Relaxed structures: Sc5In2Al

In Sc5In2Al, one Al atom in 4 was replaced by Si or Zn. All runs used one cell of 32 atoms, in which the atoms and the lattice relaxed.

Sc5In2Al (Fmmm), relaxed in r2SCAN:
{"group": "Fmmm", "cell": {"a": 6.265, "b": 6.266, "c": 18.054}, "sites": [["Al", "4b", 0, 0, 0.5], ["In", "8i", 0, 0, 0.2522], ["Sc", "4a", 0, 0, 0], ["Sc", "16j", 0.25, 0.25, 0.1268]]}

Sc5In2Al (started in Fmmm), relaxed in PBEsol (doubtful: it relaxed to a cell whose proportions differ from the given one's by over 8%):
{"group": "I4/mmm", "cell": {"a": 4.45, "c": 17.287}, "sites": [["Al", "2b", 0, 0, 0.5], ["In", "4e", 0, 0, 0.2512], ["Sc", "2a", 0, 0, 0], ["Sc", "8g", 0, 0.5, 0.1262]]}

Sc5In2Al (Fmmm), relaxed in HSE06:
{"group": "Fmmm", "cell": {"a": 6.269, "b": 6.27, "c": 18.198}, "sites": [["Al", "4b", 0, 0, 0.5], ["In", "8i", 0, 0, 0.2525], ["Sc", "4a", 0, 0, 0], ["Sc", "16j", 0.25, 0.25, 0.1279]]}

Sc5In2Al (Fmmm), relaxed in HSE03:
{"group": "Fmmm", "cell": {"a": 6.275, "b": 6.276, "c": 18.194}, "sites": [["Al", "4b", 0, 0, 0.5], ["In", "8i", 0, 0, 0.2525], ["Sc", "4a", 0, 0, 0], ["Sc", "16j", 0.25, 0.25, 0.1275]]}

Si substituting for Al in Sc5In2Al (Fmmm), 1 in 4, relaxed in r2SCAN:
{"group": "C2/m", "cell": {"a": 12.473, "b": 12.471, "c": 9.545, "beta": 109.07}, "sites": [["Al", "2a", 0, 0, 0], ["Al", "4e", 0.25, 0.25, 0], ["In", "4i", 0.1233, 0, 0.4946], ["In", "4i", 0.1245, 0.5, 0.4968], ["In", "8j", 0.1262, 0.2497, 0.5047], ["Sc", "4g", 0, 0.255, 0], ["Sc", "4i", 0.2448, 0.5, 0.9996], ["Sc", "8j", 0.0604, 0.3758, 0.7464], ["Sc", "8j", 0.063, 0.1253, 0.7496], ["Sc", "8j", 0.1875, 0.3762, 0.2532], ["Sc", "8j", 0.1879, 0.1257, 0.2508], ["Si", "2b", 0, 0.5, 0]]}

Si substituting for Al in Sc5In2Al (Fmmm), 1 in 4, relaxed in PBEsol (doubtful: it relaxed to a cell whose proportions differ from the given one's by over 8%):
{"group": "C2/m", "cell": {"a": 12.496, "b": 12.495, "c": 9.222, "beta": 109.8}, "sites": [["Al", "2a", 0, 0, 0], ["Al", "4e", 0.25, 0.25, 0], ["In", "4i", 0.1242, 0, 0.4968], ["In", "4i", 0.1248, 0.5, 0.4992], ["In", "8j", 0.1258, 0.2501, 0.503], ["Sc", "4g", 0, 0.2553, 0], ["Sc", "4i", 0.2447, 0.5, 0.0002], ["Sc", "8j", 0.0605, 0.3765, 0.749], ["Sc", "8j", 0.0629, 0.1254, 0.7497], ["Sc", "8j", 0.1864, 0.3766, 0.2517], ["Sc", "8j", 0.1877, 0.1255, 0.2496], ["Si", "2b", 0, 0.5, 0]]}

Si substituting for Al in Sc5In2Al (Fmmm), 1 in 4, relaxed in HSE06:
{"group": "C2/m", "cell": {"a": 12.493, "b": 12.491, "c": 9.603, "beta": 108.99}, "sites": [["Al", "2a", 0, 0, 0], ["Al", "4e", 0.25, 0.25, 0], ["In", "4i", 0.1228, 0, 0.4938], ["In", "4i", 0.1249, 0.5, 0.4968], ["In", "8j", 0.1262, 0.2493, 0.505], ["Sc", "4g", 0, 0.2557, 0], ["Sc", "4i", 0.244, 0.5, 0.9991], ["Sc", "8j", 0.0593, 0.3755, 0.7422], ["Sc", "8j", 0.0629, 0.1252, 0.7482], ["Sc", "8j", 0.1883, 0.1259, 0.2528], ["Sc", "8j", 0.1886, 0.3762, 0.2568], ["Si", "2b", 0, 0.5, 0]]}

Si substituting for Al in Sc5In2Al (Fmmm), 1 in 4, relaxed in HSE03:
{"group": "C2/m", "cell": {"a": 12.502, "b": 12.5, "c": 9.606, "beta": 109.0}, "sites": [["Al", "2a", 0, 0, 0], ["Al", "4e", 0.25, 0.25, 0], ["In", "4i", 0.1229, 0, 0.4939], ["In", "4i", 0.1248, 0.5, 0.4967], ["In", "8j", 0.1263, 0.2494, 0.505], ["Sc", "4g", 0, 0.2555, 0], ["Sc", "4i", 0.2443, 0.5, 0.9992], ["Sc", "8j", 0.0597, 0.3756, 0.7435], ["Sc", "8j", 0.063, 0.1252, 0.7488], ["Sc", "8j", 0.1882, 0.1258, 0.252], ["Sc", "8j", 0.1883, 0.3761, 0.2557], ["Si", "2b", 0, 0.5, 0]]}

Zn substituting for Al in Sc5In2Al (Fmmm), 1 in 4, relaxed in r2SCAN:
{"group": "C2/m", "cell": {"a": 12.504, "b": 12.503, "c": 9.564, "beta": 109.08}, "sites": [["Al", "2a", 0, 0, 0], ["Al", "4e", 0.25, 0.25, 0], ["In", "4i", 0.1238, 0.5, 0.4953], ["In", "4i", 0.1239, 0, 0.4955], ["In", "8j", 0.1261, 0.25, 0.5046], ["Sc", "4g", 0, 0.2507, 0], ["Sc", "4i", 0.2493, 0.5, 0], ["Sc", "8j", 0.0618, 0.375, 0.7471], ["Sc", "8j", 0.0618, 0.125, 0.7471], ["Sc", "8j", 0.1882, 0.3751, 0.2528], ["Sc", "8j", 0.1883, 0.125, 0.253], ["Zn", "2b", 0, 0.5, 0]]}

Zn substituting for Al in Sc5In2Al (Fmmm), 1 in 4, relaxed in PBEsol (doubtful: it relaxed to a cell whose proportions differ from the given one's by over 8%):
{"group": "C2/m", "cell": {"a": 12.61, "b": 12.61, "c": 9.147, "beta": 110.16}, "sites": [["Al", "2a", 0, 0, 0], ["Al", "4e", 0.25, 0.25, 0], ["In", "4i", 0.1238, 0.5, 0.4968], ["In", "4i", 0.1249, 0, 0.4984], ["In", "8j", 0.1256, 0.2504, 0.5024], ["Sc", "4g", 0, 0.2481, 0], ["Sc", "4i", 0.2481, 0, 0.9997], ["Sc", "8j", 0.0618, 0.1251, 0.7473], ["Sc", "8j", 0.0624, 0.3752, 0.7495], ["Sc", "8j", 0.1875, 0.375, 0.2507], ["Sc", "8j", 0.1883, 0.125, 0.2525], ["Zn", "2b", 0, 0.5, 0]]}

Zn substituting for Al in Sc5In2Al (Fmmm), 1 in 4, relaxed in HSE06:
{"group": "C2/m", "cell": {"a": 12.512, "b": 12.51, "c": 9.636, "beta": 108.94}, "sites": [["Al", "2a", 0, 0, 0], ["Al", "4e", 0.25, 0.25, 0], ["In", "4i", 0.1237, 0.5, 0.4948], ["In", "4i", 0.1238, 0, 0.495], ["In", "8j", 0.1263, 0.25, 0.5051], ["Sc", "4g", 0, 0.2512, 0], ["Sc", "4i", 0.249, 0.5, 0.0003], ["Sc", "8j", 0.0613, 0.1251, 0.7452], ["Sc", "8j", 0.0615, 0.3751, 0.7454], ["Sc", "8j", 0.1888, 0.3749, 0.2549], ["Sc", "8j", 0.1888, 0.1249, 0.2546], ["Zn", "2b", 0, 0.5, 0]]}

Zn substituting for Al in Sc5In2Al (Fmmm), 1 in 4, relaxed in HSE03:
{"group": "C2/m", "cell": {"a": 12.527, "b": 12.526, "c": 9.635, "beta": 108.97}, "sites": [["Al", "2a", 0, 0, 0], ["Al", "4e", 0.25, 0.25, 0], ["In", "4i", 0.1237, 0.5, 0.4947], ["In", "4i", 0.1238, 0, 0.4951], ["In", "8j", 0.1263, 0.25, 0.5051], ["Sc", "4g", 0, 0.2507, 0], ["Sc", "4i", 0.2494, 0.5, 0.0002], ["Sc", "8j", 0.0614, 0.125, 0.7457], ["Sc", "8j", 0.0617, 0.375, 0.7459], ["Sc", "8j", 0.1887, 0.3749, 0.2542], ["Sc", "8j", 0.1887, 0.1249, 0.2542], ["Zn", "2b", 0, 0.5, 0]]}
